Relaxed structures: GeBi4S7

One point defect at a time was put into GeBi4S7: Ge-on-S antisite (site 5 of 7); Bi vacancy (site 4 of 4); S interstitial. The perfect cell has 36 atoms. Its lattice was held, and the atoms relaxed.

GeBi4S7 (Cm), relaxed in rVV10:
{"group": "Cm", "cell": {"a": 13.304, "b": 4.017, "c": 11.995, "beta": 105.05}, "sites": [["Bi", "2a", 0.1329, 0, 0.4401], ["Bi", "2a", 0.1564, 0.5, 0.7697], ["Bi", "2a", 0.3042, 0, 0.1701], ["Bi", "2a", 0.4986, 0.5, 0.0136], ["Ge", "2a", 0.3808, 0.5, 0.5734], ["S", "2a", 0.0219, 0, 0.7857], ["S", "2a", 0.0293, 0.5, 0.5433], ["S", "2a", 0.1612, 0.5, 0.038], ["S", "2a", 0.248, 0.5, 0.3637], ["S", "2a", 0.2793, 0, 0.6505], ["S", "2a", 0.3462, 0, 0.9567], ["S", "2a", 0.4563, 0.5, 0.2309]]}

A neutral Ge-on-S antisite (site 5 of 7) in GeBi4S7 (Cm), 36-atom cell, relaxed in r2SCAN+rVV10:
36
Lattice="6.5494 -5.931 -0.1642 -6.5494 -5.931 0.1642 2.7582 0 -11.5691" pbc="T T T"
S 4.69 -9.903 -11.254
S 4.69 -1.959 -11.254
S 4.626 -5.931 -11.131
S 8.484 -5.931 -9.286
S 1.952 -7.932 -9.041
S 1.952 -3.93 -9.041
Bi 0.15 -9.87 -8.794
Bi 0.15 -1.992 -8.794
Bi 0.174 -5.931 -8.65
S 4.676 -5.931 -7.589
S -1.801 -7.859 -7.451
S -1.801 -4.003 -7.451
Ge 3.164 -7.842 -6.643
Ge -3.318 -5.931 -6.598
Ge 3.164 -4.02 -6.643
S 1.137 -9.895 -6.275
S 1.137 -1.967 -6.275
S 1.358 -5.931 -6.059
Bi 6.045 -5.931 -5.246
Bi -0.516 -7.917 -5.042
Bi -0.516 -3.945 -5.042
S 4.314 -7.916 -4.341
S 4.314 -3.946 -4.341
S -2.243 -5.931 -4.191
S 1.063 -7.862 -2.639
S -5.366 -5.931 -2.575
S 1.063 -4 -2.639
Bi -3.512 -7.866 -1.968
Bi 2.883 -5.931 -2.017
Bi -3.512 -3.996 -1.968
S -1.993 -9.884 -0.445
Bi 6.526 -5.931 -0.403
S -1.993 -1.978 -0.445
Bi -0.03 -7.899 -0.155
Bi -0.03 -3.963 -0.155
Ge -2.42 -5.931 -0.107

A neutral Ge-on-S antisite (site 5 of 7) in GeBi4S7 (Cm), 36-atom cell, relaxed in rVV10:
36
Lattice="6.6496 -6.0251 -0.1724 -6.6496 -6.0251 0.1724 2.8126 0 -11.6605" pbc="T T T"
S 4.816 -10.055 -11.344
S 4.816 -1.995 -11.344
S 4.755 -6.025 -11.206
S 8.589 -6.025 -9.357
S 1.956 -8.053 -9.109
S 1.956 -3.997 -9.109
Bi 0.108 -10.021 -8.971
Bi 0.108 -2.029 -8.971
Bi 0.136 -6.025 -8.623
S 4.751 -6.025 -7.697
S -1.833 -8.006 -7.516
S -1.833 -4.045 -7.516
Ge 3.204 -7.995 -6.719
Ge 3.204 -4.055 -6.719
Ge -3.42 -6.025 -6.617
S 1.149 -10.053 -6.337
S 1.149 -1.998 -6.337
S 1.368 -6.025 -6.059
Bi 6.139 -6.025 -5.319
Bi -0.506 -8.064 -5.06
Bi -0.506 -3.986 -5.06
S 4.407 -8.042 -4.321
S 4.407 -4.009 -4.321
S -2.265 -6.025 -4.177
S 1.131 -7.981 -2.677
S 1.131 -4.069 -2.677
S -5.447 -6.025 -2.608
Bi 3.001 -6.025 -2.069
Bi -3.557 -7.974 -2.049
Bi -3.557 -4.076 -2.049
S -2.003 -10.043 -0.411
Bi 6.646 -6.025 -0.374
S -2.003 -2.008 -0.411
Bi 0.009 -8.002 -0.156
Bi 0.009 -4.048 -0.156
Ge -2.562 -6.025 -0.013

A neutral Bi vacancy (site 4 of 4) in GeBi4S7 (Cm), 36-atom cell, spin-polarized, relaxed in r2SCAN+rVV10:
35
Lattice="6.5494 -5.931 -0.1642 -6.5494 -5.931 0.1642 2.7582 0 -11.5691" pbc="T T T"
S 4.62 -1.984 -11.215
S 4.583 -9.974 -11.058
S 4.696 -5.904 -11.115
S 8.421 -5.901 -9.321
S 1.566 -7.578 -8.994
S 2.004 -4.04 -8.952
Bi 0.266 -2.099 -9.017
Bi 0.02 -9.711 -8.922
S 4.594 -5.982 -7.637
S 4.204 -9.389 -7.36
S -1.799 -8.044 -7.424
Ge 2.97 -7.509 -7.233
Ge 3.104 -3.583 -6.852
Ge -3.711 -5.745 -6.667
S 0.953 -10.137 -6.389
S 1.339 -2.013 -6.259
S 1.84 -6.492 -5.64
Bi 5.854 -5.989 -5.201
Bi -0.465 -7.947 -5.024
Bi -0.613 -3.965 -4.997
S 4.209 -4.031 -4.463
S -2.117 -6.008 -4.198
S 4.666 -8.146 -3.878
S 1.121 -4.018 -2.652
S -5.336 -5.867 -2.579
S 1.105 -7.948 -2.512
Bi 2.851 -5.913 -2.044
Bi -3.471 -7.83 -1.867
Bi -3.49 -3.968 -1.734
S -1.978 -9.824 -0.471
S -1.997 -5.99 -0.525
Bi 0.063 -11.853 -0.25
S -2.059 -2.056 -0.213
Bi 0.061 -3.971 -0.074
Bi 0.048 -7.936 -0.033

A neutral Bi vacancy (site 4 of 4) in GeBi4S7 (Cm), 36-atom cell, spin-polarized, relaxed in rVV10:
35
Lattice="6.6496 -6.0251 -0.1724 -6.6496 -6.0251 0.1724 2.8126 0 -11.6605" pbc="T T T"
S 4.731 -2.031 -11.274
S 4.796 -6.004 -11.2
S 4.698 -10.097 -11.125
S 8.522 -6.005 -9.386
Bi 0.025 -9.856 -9.061
S 1.582 -7.662 -9.077
Bi 0.211 -2.147 -9.093
S 1.948 -4.16 -9.022
S 4.676 -6.076 -7.711
S 4.297 -9.549 -7.469
S -1.855 -8.168 -7.509
Ge 3.028 -7.633 -7.295
Ge 3.156 -3.707 -6.904
Ge -3.73 -5.838 -6.666
S 0.978 -10.272 -6.413
S 1.301 -2.058 -6.291
S 1.888 -6.574 -5.668
Bi 6.014 -6.087 -5.228
Bi -0.473 -8.072 -5.084
Bi -0.588 -4.02 -5.029
S 4.31 -4.09 -4.439
S -2.184 -6.102 -4.227
S 4.723 -8.273 -3.937
S 1.146 -4.059 -2.682
S 1.131 -8.077 -2.562
S -5.413 -5.969 -2.59
Bi 2.91 -6.002 -2.105
Bi -3.517 -7.945 -1.908
Bi -3.527 -4.023 -1.78
S -1.994 -10 -0.462
S -2.036 -6.073 -0.503
S -2.064 -2.069 -0.247
Bi 0.069 -8.055 -0.031
Bi -6.571 -6.016 -0.014
Bi 0.06 -4.034 -0.042

A neutral S interstitial in GeBi4S7 (Cm), 36-atom cell, relaxed in r2SCAN+rVV10:
37
Lattice="6.5494 -5.931 -0.1642 -6.5494 -5.931 0.1642 2.7582 0 -11.5691" pbc="T T T"
S 6.919 -7.908 -11.567
S 4.563 -1.977 -11.177
S 4.436 -10.061 -11.018
S 4.436 -5.755 -11.018
S 8.54 -5.917 -9.244
S 1.944 -7.908 -9.132
S 1.99 -3.968 -9.08
Bi 0.086 -9.97 -8.895
Bi 0.086 -5.846 -8.895
Bi 0.221 -1.977 -8.674
S 4.913 -5.774 -7.652
S -1.636 -4.111 -7.488
S -1.815 -7.908 -7.389
Ge 2.827 -7.908 -6.958
Ge 3.26 -3.875 -6.682
Ge -3.29 -6.01 -6.518
S 1.251 -9.762 -6.376
S 1.251 -6.055 -6.376
S 1.41 -1.977 -6.095
Bi 6.155 -5.862 -5.314
Bi -0.394 -4.023 -5.15
Bi -0.485 -7.908 -4.997
S 4.407 -7.908 -4.737
S 4.434 -3.975 -4.312
S -2.115 -5.91 -4.148
S 1.3 -4.029 -2.681
S 1.272 -7.908 -2.644
S -1.533 -1.977 -2.563
S -5.249 -5.856 -2.516
Bi -3.583 -7.908 -1.873
Bi 3.024 -5.941 -1.773
Bi -3.526 -3.944 -1.609
Bi 6.506 -5.986 -0.411
S -2.009 -9.816 -0.33
S -2.009 -6 -0.33
Bi 0.044 -7.908 -0.181
Bi -0.043 -3.899 -0.247

A neutral S interstitial in GeBi4S7 (Cm), 36-atom cell, relaxed in rVV10:
37
Lattice="6.6496 -6.0251 -0.1724 -6.6496 -6.0251 0.1724 2.8126 0 -11.6605" pbc="T T T"
S 7.02 -8.034 -11.646
S 4.651 -2.008 -11.254
S 4.503 -10.204 -11.109
S 4.503 -5.864 -11.109
S 8.674 -5.983 -9.307
S 1.938 -8.034 -9.231
S 2.024 -4.059 -9.135
Bi 0.053 -10.115 -8.993
Bi 0.053 -5.952 -8.993
Bi 0.243 -2.008 -8.709
S 4.997 -5.924 -7.737
S -1.653 -4.118 -7.564
S -1.804 -8.034 -7.491
Ge 2.946 -8.034 -7.047
Ge 3.312 -3.959 -6.727
Ge -3.337 -6.083 -6.555
S 1.299 -9.93 -6.414
S 1.299 -6.137 -6.414
S 1.486 -2.008 -6.101
Bi 6.296 -5.931 -5.35
Bi -0.353 -4.111 -5.178
Bi -0.462 -8.034 -5.051
S 4.567 -8.034 -4.75
S 4.53 -4.051 -4.309
S -2.12 -5.991 -4.137
S 1.292 -8.034 -2.709
S 1.293 -4.071 -2.719
S -5.356 -5.971 -2.546
S -1.586 -2.008 -2.527
Bi -3.646 -8.034 -1.921
Bi 3.049 -6.018 -1.827
Bi -3.6 -4.024 -1.654
Bi 6.584 -6.087 -0.382
S -2.063 -9.986 -0.333
S -2.063 -6.081 -0.333
Bi 0.032 -8.034 -0.202
Bi -0.066 -3.955 -0.209
